Relaxed structures: Ca4Ni

In Ca4Ni, one Ni atom in 7 was replaced by Co, Cu or Zn. All runs used one cell of 35 atoms, in which the atoms and the lattice relaxed.

Ca4Ni (R-3m), relaxed in r2SCAN:
{"group": "R-3m", "cell": {"a": 7.885, "c": 9.661}, "sites": [["Ca", "3a", 0, 0, 0], ["Ca", "9e", 0, 0.5, 0], ["Ni", "3b", 0, 0, 0.5]]}

Ca4Ni (R-3m), relaxed in PBEsol:
{"group": "R-3m", "cell": {"a": 7.767, "c": 9.514}, "sites": [["Ca", "3a", 0, 0, 0], ["Ca", "9e", 0, 0.5, 0], ["Ni", "3b", 0, 0, 0.5]]}

Ca4Ni (R-3m), relaxed in r2SCAN+rVV10:
{"group": "R-3m", "cell": {"a": 7.854, "c": 9.622}, "sites": [["Ca", "3a", 0, 0, 0], ["Ca", "9e", 0, 0.5, 0], ["Ni", "3b", 0, 0, 0.5]]}

Ca4Ni (R-3m), relaxed in HSE06:
{"group": "R-3m", "cell": {"a": 7.936, "c": 9.726}, "sites": [["Ca", "3a", 0, 0, 0], ["Ca", "9e", 0, 0.5, 0], ["Ni", "3b", 0, 0, 0.5]]}

Ca4Ni (R-3m), relaxed in HSE12s:
{"group": "R-3m", "cell": {"a": 7.954, "c": 9.753}, "sites": [["Ca", "3a", 0, 0, 0], ["Ca", "9e", 0, 0.5, 0], ["Ni", "3b", 0, 0, 0.5]]}

Co substituting for Ni in Ca4Ni (R-3m), 1 in 7, relaxed in r2SCAN:
{"group": "R-3", "cell": {"a": 20.833, "c": 9.653}, "sites": [["Ca", "3a", 0, 0, 0], ["Ca", "9e", 0, 0.5, 0], ["Ca", "18f", 0.0232, 0.6189, 0.3338], ["Ca", "18f", 0.0234, 0.1175, 0.3347], ["Ca", "18f", 0.0473, 0.2365, 0.665], ["Ca", "18f", 0.0717, 0.8569, 0.9999], ["Co", "3b", 0, 0, 0.5], ["Ni", "18f", 0.0474, 0.2375, 0.1676]]}

Co substituting for Ni in Ca4Ni (R-3m), 1 in 7, relaxed in PBEsol:
{"group": "R-3", "cell": {"a": 20.516, "c": 9.504}, "sites": [["Ca", "3a", 0, 0, 0], ["Ca", "9e", 0, 0.5, 0], ["Ca", "18f", 0.0232, 0.6189, 0.3335], ["Ca", "18f", 0.0234, 0.1174, 0.335], ["Ca", "18f", 0.0474, 0.2368, 0.6653], ["Ca", "18f", 0.0716, 0.857, 0], ["Co", "3b", 0, 0, 0.5], ["Ni", "18f", 0.0474, 0.2374, 0.1677]]}

Co substituting for Ni in Ca4Ni (R-3m), 1 in 7, relaxed in r2SCAN+rVV10:
{"group": "R-3", "cell": {"a": 20.75, "c": 9.613}, "sites": [["Ca", "3a", 0, 0, 0], ["Ca", "9e", 0, 0.5, 0], ["Ca", "18f", 0.0232, 0.6189, 0.3338], ["Ca", "18f", 0.0234, 0.1176, 0.3346], ["Ca", "18f", 0.0473, 0.2365, 0.665], ["Ca", "18f", 0.0717, 0.8569, 0.9999], ["Co", "3b", 0, 0, 0.5], ["Ni", "18f", 0.0474, 0.2375, 0.1677]]}

Co substituting for Ni in Ca4Ni (R-3m), 1 in 7, relaxed in HSE06:
{"group": "R-3", "cell": {"a": 20.953, "c": 9.711}, "sites": [["Ca", "3a", 0, 0, 0], ["Ca", "9e", 0, 0.5, 0], ["Ca", "18f", 0.023, 0.6188, 0.3336], ["Ca", "18f", 0.0232, 0.1168, 0.3355], ["Ca", "18f", 0.0473, 0.2364, 0.6649], ["Ca", "18f", 0.0717, 0.857, 0.9999], ["Co", "3b", 0, 0, 0.5], ["Ni", "18f", 0.0473, 0.2372, 0.1682]]}

Co substituting for Ni in Ca4Ni (R-3m), 1 in 7, relaxed in HSE12s:
{"group": "R-3", "cell": {"a": 20.997, "c": 9.732}, "sites": [["Ca", "3a", 0, 0, 0], ["Ca", "9e", 0, 0.5, 0], ["Ca", "18f", 0.0229, 0.6188, 0.3336], ["Ca", "18f", 0.0232, 0.1167, 0.3358], ["Ca", "18f", 0.0472, 0.2363, 0.6649], ["Ca", "18f", 0.0717, 0.857, 0.9999], ["Co", "3b", 0, 0, 0.5], ["Ni", "18f", 0.0473, 0.2371, 0.1683]]}

Cu substituting for Ni in Ca4Ni (R-3m), 1 in 7, relaxed in r2SCAN:
{"group": "R-3", "cell": {"a": 20.936, "c": 9.687}, "sites": [["Ca", "3a", 0, 0, 0], ["Ca", "9e", 0, 0.5, 0], ["Ca", "18f", 0.0243, 0.6195, 0.3345], ["Ca", "18f", 0.0245, 0.1223, 0.3288], ["Ca", "18f", 0.0477, 0.2384, 0.6668], ["Ca", "18f", 0.0714, 0.8569, 0], ["Cu", "3b", 0, 0, 0.5], ["Ni", "18f", 0.0481, 0.2396, 0.1642]]}

Cu substituting for Ni in Ca4Ni (R-3m), 1 in 7, relaxed in PBEsol:
{"group": "R-3", "cell": {"a": 20.621, "c": 9.539}, "sites": [["Ca", "3a", 0, 0, 0], ["Ca", "9e", 0, 0.5, 0], ["Ca", "18f", 0.0243, 0.6195, 0.3345], ["Ca", "18f", 0.0245, 0.1223, 0.3288], ["Ca", "18f", 0.0477, 0.2384, 0.6668], ["Ca", "18f", 0.0714, 0.8569, 0], ["Cu", "3b", 0, 0, 0.5], ["Ni", "18f", 0.0481, 0.2395, 0.1642]]}

Cu substituting for Ni in Ca4Ni (R-3m), 1 in 7, relaxed in r2SCAN+rVV10:
{"group": "R-3", "cell": {"a": 20.851, "c": 9.648}, "sites": [["Ca", "3a", 0, 0, 0], ["Ca", "9e", 0, 0.5, 0], ["Ca", "18f", 0.0243, 0.6195, 0.3345], ["Ca", "18f", 0.0245, 0.1222, 0.3289], ["Ca", "18f", 0.0477, 0.2384, 0.6668], ["Ca", "18f", 0.0714, 0.8569, 0], ["Cu", "3b", 0, 0, 0.5], ["Ni", "18f", 0.0481, 0.2396, 0.1642]]}

Cu substituting for Ni in Ca4Ni (R-3m), 1 in 7, relaxed in HSE06:
{"group": "R-3", "cell": {"a": 21.087, "c": 9.761}, "sites": [["Ca", "3a", 0, 0, 0], ["Ca", "9e", 0, 0.5, 0], ["Ca", "18f", 0.0243, 0.6197, 0.3351], ["Ca", "18f", 0.0246, 0.123, 0.3275], ["Ca", "18f", 0.0476, 0.2381, 0.6663], ["Ca", "18f", 0.0715, 0.8568, 0], ["Cu", "3b", 0, 0, 0.5], ["Ni", "18f", 0.0483, 0.2399, 0.1636]]}

Cu substituting for Ni in Ca4Ni (R-3m), 1 in 7, relaxed in HSE12s:
{"group": "R-3", "cell": {"a": 21.145, "c": 9.79}, "sites": [["Ca", "3a", 0, 0, 0], ["Ca", "9e", 0, 0.5, 0], ["Ca", "18f", 0.0242, 0.6197, 0.3352], ["Ca", "18f", 0.0247, 0.1233, 0.327], ["Ca", "18f", 0.0476, 0.2379, 0.6662], ["Ca", "18f", 0.0715, 0.8567, 0], ["Cu", "3b", 0, 0, 0.5], ["Ni", "18f", 0.0483, 0.2401, 0.1634]]}

Zn substituting for Ni in Ca4Ni (R-3m), 1 in 7, relaxed in r2SCAN:
{"group": "R-3", "cell": {"a": 21.007, "c": 9.72}, "sites": [["Ca", "3a", 0, 0, 0], ["Ca", "9e", 0, 0.5, 0], ["Ca", "18f", 0.0242, 0.62, 0.3368], ["Ca", "18f", 0.025, 0.1249, 0.324], ["Ca", "18f", 0.0474, 0.2372, 0.6651], ["Ca", "18f", 0.0717, 0.8564, 0.0001], ["Ni", "18f", 0.0485, 0.2411, 0.1616], ["Zn", "3b", 0, 0, 0.5]]}

Zn substituting for Ni in Ca4Ni (R-3m), 1 in 7, relaxed in PBEsol:
{"group": "R-3", "cell": {"a": 20.69, "c": 9.572}, "sites": [["Ca", "3a", 0, 0, 0], ["Ca", "9e", 0, 0.5, 0], ["Ca", "18f", 0.0242, 0.62, 0.3368], ["Ca", "18f", 0.025, 0.125, 0.324], ["Ca", "18f", 0.0475, 0.2373, 0.6653], ["Ca", "18f", 0.0717, 0.8563, 0.0001], ["Ni", "18f", 0.0487, 0.2411, 0.1616], ["Zn", "3b", 0, 0, 0.5]]}

Zn substituting for Ni in Ca4Ni (R-3m), 1 in 7, relaxed in r2SCAN+rVV10:
{"group": "R-3", "cell": {"a": 20.921, "c": 9.682}, "sites": [["Ca", "3a", 0, 0, 0], ["Ca", "9e", 0, 0.5, 0], ["Ca", "18f", 0.0242, 0.62, 0.3369], ["Ca", "18f", 0.0249, 0.1248, 0.3241], ["Ca", "18f", 0.0474, 0.2372, 0.6651], ["Ca", "18f", 0.0717, 0.8564, 0.0001], ["Ni", "18f", 0.0486, 0.2411, 0.1616], ["Zn", "3b", 0, 0, 0.5]]}

Zn substituting for Ni in Ca4Ni (R-3m), 1 in 7, relaxed in HSE06:
{"group": "R-3", "cell": {"a": 21.16, "c": 9.791}, "sites": [["Ca", "3a", 0, 0, 0], ["Ca", "9e", 0, 0.5, 0], ["Ca", "18f", 0.0242, 0.6202, 0.3375], ["Ca", "18f", 0.0251, 0.1255, 0.3227], ["Ca", "18f", 0.0474, 0.2367, 0.6646], ["Ca", "18f", 0.0718, 0.8562, 0.0001], ["Ni", "18f", 0.0487, 0.2414, 0.161], ["Zn", "3b", 0, 0, 0.5]]}

Zn substituting for Ni in Ca4Ni (R-3m), 1 in 7, relaxed in HSE12s:
{"group": "R-3", "cell": {"a": 21.219, "c": 9.818}, "sites": [["Ca", "3a", 0, 0, 0], ["Ca", "9e", 0, 0.5, 0], ["Ca", "18f", 0.0241, 0.6202, 0.3375], ["Ca", "18f", 0.0251, 0.1257, 0.3223], ["Ca", "18f", 0.0473, 0.2366, 0.6645], ["Ca", "18f", 0.0719, 0.8561, 0.0001], ["Ni", "18f", 0.0487, 0.2414, 0.161], ["Zn", "3b", 0, 0, 0.5]]}
